Relaxed structures: CuSnO2

A uniaxial stress strained CuSnO2 along [100]. Positive strain is tensile. Indices refer to the conventional cell of the ordered crystal (P4mm). The atoms and the rest of the lattice relaxed, so that the only stress is the imposed one.

CuSnO2 (P4mm), -1% uniaxial strain along [100], relaxed in PBE+D3(BJ) (VASP):
{"group": "Pmm2", "cell": {"a": 3.82, "b": 3.874, "c": 4.064}, "sites": [["Cu", "1d", 0.5, 0.5, 0.8623], ["O", "1b", 0, 0.5, 0.9519], ["O", "1c", 0.5, 0, 0.9459], ["Sn", "1a", 0, 0, 0.2399]]}

CuSnO2 (P4mm), -2% uniaxial strain along [100], relaxed in PBE+D3(BJ) (VASP):
{"group": "Pmm2", "cell": {"a": 3.781, "b": 3.891, "c": 4.084}, "sites": [["Cu", "1d", 0.5, 0.5, 0.8613], ["O", "1b", 0, 0.5, 0.9554], ["O", "1c", 0.5, 0, 0.9433], ["Sn", "1a", 0, 0, 0.24]]}

CuSnO2 (P4mm), -3% uniaxial strain along [100], relaxed in PBE+D3(BJ) (VASP):
{"group": "Pmm2", "cell": {"a": 3.743, "b": 3.907, "c": 4.114}, "sites": [["Cu", "1d", 0.5, 0.5, 0.8605], ["O", "1b", 0, 0.5, 0.9592], ["O", "1c", 0.5, 0, 0.9407], ["Sn", "1a", 0, 0, 0.2397]]}

CuSnO2 (P4mm), -3% uniaxial strain along [100], other dimensions held, relaxed in PBE+D3(BJ) (VASP):
{"group": "Pmm2", "cell": {"a": 3.743, "b": 3.859, "c": 4.043}, "sites": [["Cu", "1d", 0.5, 0.5, 0.8546], ["O", "1b", 0, 0.5, 0.9561], ["O", "1c", 0.5, 0, 0.9428], ["Sn", "1a", 0, 0, 0.2465]]}
